Relaxed structures: MgZn2Se2Te

In MgZn2Se2Te, a fraction x of the Zn atoms was replaced by Cd. Every composition used one cell of 12 atoms with 4 of these sites, and the atoms and the lattice relaxed.

MgZn2Se2Te (Cm), relaxed in PBEsol:
{"group": "Cm", "cell": {"a": 13.749, "b": 4.163, "c": 5.901, "beta": 115.12}, "sites": [["Mg", "2a", 0.011, 0, 0.9953], ["Se", "2a", 0.0003, 0.5, 0.7321], ["Se", "2a", 0.1697, 0, 0.4325], ["Te", "2a", 0.328, 0.5, 0.0858], ["Zn", "2a", 0.1606, 0.5, 0.6511], ["Zn", "2a", 0.3305, 0, 0.3533]]}

MgZnCdSe2Te (P1), relaxed in r2SCAN:
12
Lattice="7.1164 -2.1632 0.0265 4.5473 2.1571 5.471 -2.5599 -4.3023 5.4348" pbc="T T T"
Cd 3.839 0 1.973
Se 1.199 0.127 2.277
Cd 0.584 -2.168 3.511
Se 5.085 -4.309 4.039
Se 5.337 0.015 4.18
Mg -2.453 -4.286 5.391
Mg 4.763 -2.165 5.441
Te 2.018 -2.051 5.932
Te 9.012 -0.101 5.912
Zn 8.337 -2.172 7.402
Se 5.894 -2.277 7.761
Zn 5.173 -4.305 9.028

Mg2ZnCd3Se4Te2 (P1), relaxed in r2SCAN:
12
Lattice="7.1984 -2.1809 -0.0061 4.5763 2.182 5.5265 -2.6232 -4.3646 5.5334" pbc="T T T"
Cd 3.866 0.006 1.961
Se 1.234 0.008 2.237
Cd 0.565 -2.195 3.579
Se 5.132 -4.369 4.104
Se 5.238 0.006 4.232
Mg 4.739 -2.192 5.49
Te 1.981 -2.085 6.035
Te 9.172 -0.099 6.059
Zn 8.439 -2.189 7.491
Se 5.974 -2.188 7.768
Cd 5.193 -4.348 9.133
Mg 2.067 -2.172 11

MgCd2Se2Te (Cm), relaxed in PBEsol:
{"group": "Cm", "cell": {"a": 14.461, "b": 4.381, "c": 6.144, "beta": 114.97}, "sites": [["Cd", "2a", 0.1671, 0.5, 0.69], ["Cd", "2a", 0.342, 0, 0.3329], ["Mg", "2a", 0.4901, 0.5, 0.9737], ["Se", "2a", 0.3381, 0.5, 0.0865], ["Se", "2a", 0.4985, 0, 0.7589], ["Te", "2a", 0.1641, 0, 0.4081]]}
